Relaxed structures: MgCd2Cl6

In MgCd2Cl6, every Cd atom was replaced by Zn or Hg. Each began in the structure of MgCd2Cl6, and the atoms and the lattice relaxed within its symmetry.

MgCd2Cl6 (C2/m), relaxed in LDA (VASP):
{"group": "C2/m", "cell": {"a": 15.592, "b": 3.701, "c": 7.14, "beta": 99.6}, "sites": [["Cd", "4i", 0.165, 0.5, 0.3305], ["Cl", "4i", 0.0034, 0.5, 0.7656], ["Cl", "4i", 0.161, 0, 0.0747], ["Cl", "4i", 0.1659, 0, 0.5845], ["Mg", "2a", 0, 0, 0]]}

MgCd2Cl6 (C2/m), relaxed in HSE06+D3(BJ) (our DFT code):
{"group": "C2/m", "cell": {"a": 15.807, "b": 3.747, "c": 7.244, "beta": 99.6}, "sites": [["Cd", "4i", 0.1648, 0.5, 0.3304], ["Cl", "4i", 0.0027, 0.5, 0.7678], ["Cl", "4i", 0.1598, 0, 0.0762], ["Cl", "4i", 0.1666, 0, 0.5826], ["Mg", "2a", 0, 0, 0]]}

MgZn2Cl6 (C2/m), relaxed in LDA (VASP):
{"group": "C2/m", "cell": {"a": 15.194, "b": 3.508, "c": 6.978, "beta": 102.8}, "sites": [["Cl", "4i", 0.0037, 0.5, 0.248], ["Cl", "4i", 0.1664, 0, 0.0933], ["Cl", "4i", 0.1695, 0, 0.5754], ["Mg", "2a", 0, 0, 0], ["Zn", "4i", 0.1675, 0.5, 0.3341]]}

MgZn2Cl6 (C2/m), relaxed in HSE06+D3(BJ) (our DFT code):
{"group": "C2/m", "cell": {"a": 15.427, "b": 3.556, "c": 7.075, "beta": 102.87}, "sites": [["Cl", "4i", 0.0038, 0.5, 0.245], ["Cl", "4i", 0.165, 0, 0.0933], ["Cl", "4i", 0.17, 0, 0.5749], ["Mg", "2a", 0, 0, 0], ["Zn", "4i", 0.1672, 0.5, 0.334]]}

MgHg2Cl6 (C2/m), relaxed in rVV10 (our DFT code):
{"group": "C2/m", "cell": {"a": 16.099, "b": 3.847, "c": 7.366, "beta": 97.82}, "sites": [["Cl", "4i", 0.0065, 0.5, 0.7709], ["Cl", "4i", 0.1589, 0, 0.0678], ["Cl", "4i", 0.1642, 0, 0.5888], ["Hg", "4i", 0.1639, 0.5, 0.3306], ["Mg", "2a", 0, 0, 0]]}

MgHg2Cl6 (C2/m), relaxed in LDA (VASP):
{"group": "C2/m", "cell": {"a": 15.719, "b": 3.742, "c": 7.167, "beta": 98.36}, "sites": [["Cl", "4i", 0.0065, 0.5, 0.7691], ["Cl", "4i", 0.1594, 0, 0.0699], ["Cl", "4i", 0.1651, 0, 0.5882], ["Hg", "4i", 0.1634, 0.5, 0.3311], ["Mg", "2a", 0, 0, 0]]}

MgHg2Cl6 (C2/m), relaxed in HSE06+D3(BJ) (our DFT code):
{"group": "C2/m", "cell": {"a": 15.992, "b": 3.773, "c": 7.259, "beta": 98.53}, "sites": [["Cl", "4i", 0.0057, 0.5, 0.7706], ["Cl", "4i", 0.1581, 0, 0.0739], ["Cl", "4i", 0.1662, 0, 0.5864], ["Hg", "4i", 0.1624, 0.5, 0.3328], ["Mg", "2a", 0, 0, 0]]}

MgZn2Cl6 (C2/m), held on the lattice of MgCd2Cl6, relaxed in r2SCAN+D3(BJ) (our DFT code):
{"group": "C2/m", "cell": {"a": 15.961, "b": 3.76, "c": 7.318, "beta": 100.24}, "sites": [["Cl", "4i", 0.0086, 0.5, 0.2373], ["Cl", "4i", 0.1636, 0, 0.1044], ["Cl", "4i", 0.1732, 0, 0.5663], ["Mg", "2a", 0, 0, 0], ["Zn", "4i", 0.169, 0.5, 0.3338]]}

MgZn2Cl6 (C2/m), held on the lattice of MgCd2Cl6, relaxed in rVV10 (our DFT code):
{"group": "C2/m", "cell": {"a": 15.964, "b": 3.808, "c": 7.315, "beta": 99.0}, "sites": [["Cl", "4i", 0.0061, 0.5, 0.2382], ["Cl", "4i", 0.1641, 0, 0.1], ["Cl", "4i", 0.1715, 0, 0.5696], ["Mg", "2a", 0, 0, 0], ["Zn", "4i", 0.1683, 0.5, 0.3337]]}

MgZn2Cl6 (C2/m), held on the lattice of MgCd2Cl6, relaxed in LDA (VASP):
{"group": "C2/m", "cell": {"a": 15.592, "b": 3.701, "c": 7.14, "beta": 99.59}, "sites": [["Cl", "4i", 0.0082, 0.5, 0.2408], ["Cl", "4i", 0.1649, 0, 0.1026], ["Cl", "4i", 0.1724, 0, 0.568], ["Mg", "2a", 0, 0, 0], ["Zn", "4i", 0.169, 0.5, 0.3337]]}

MgZn2Cl6 (C2/m), held on the lattice of MgCd2Cl6, relaxed in HSE06+D3(BJ) (our DFT code):
{"group": "C2/m", "cell": {"a": 15.811, "b": 3.747, "c": 7.243, "beta": 99.6}, "sites": [["Cl", "4i", 0.0072, 0.5, 0.2379], ["Cl", "4i", 0.1635, 0, 0.1021], ["Cl", "4i", 0.1724, 0, 0.5676], ["Mg", "2a", 0, 0, 0], ["Zn", "4i", 0.1682, 0.5, 0.3339]]}
